MoFeB8 (C2/m)

MoFeB8 was built from CrFeB8 (C2/m; itself made from MnB4 by substitution) by replacing Cr by Mo.

Method
Structure relaxed by PBE in the program VASP. Relaxed separately: the machine-learned potential PET-OMat-S.

Computing times, on virtual CPUs of a shared server
Method | k-points | One run
PBE (VASP) | 12×12×5 | 3.1 min on 2 CPUs
PET-OMat-S | n/a | under 1 s on 1 CPU
One run is the wall time to compute the 10-atom cell from scratch, at fixed geometry with those k-points, plus any analysis of its bands, orbitals and charges, which differs between methods.

A machine-learned potential finds that this structure, once disturbed, distorts and gains at least 12 meV per atom. The density of states is a broadened average over interpolated bands, and can be 20% or more from the value at the Fermi level itself. The properties listed below are for a state with no moment on Fe.

Structure
data_MoFeB8
_symmetry_space_group_name_H-M 'C2/m'
_symmetry_Int_Tables_number 12
_cell_length_a 7.361
_cell_length_b 3.006
_cell_length_c 7.277
_cell_angle_alpha 90
_cell_angle_beta 98.43
_cell_angle_gamma 90
loop_
_atom_site_label
_atom_site_fract_x
_atom_site_fract_y
_atom_site_fract_z
B1 0.0702 0 0.2404
B2 0.2724 0 0.4354
B3 0.4305 0 0.2836
B4 0.2311 0 0.0846
Mo1 0 0.5 0
Fe1 0 0 0.5

Stability
At 0 K, PET-OMat-S finds it unstable, with imaginary vibration in a supercell of 40 atoms (down to 172i cm⁻¹).

Properties
Formation energy (eV/atom): PBE gives −0.137, PET-OMat-S gives −0.111
Volume per atom (Å³): PBE gives 7.96, PET-OMat-S gives 7.95
Bulk modulus (GPa): PET-OMat-S gives 258
Density of states at E_F (states/eV per atom): PBE gives 0.10

It has no band gap in PBE, and the states at the Fermi level are mainly Fe d, B p and Mo d.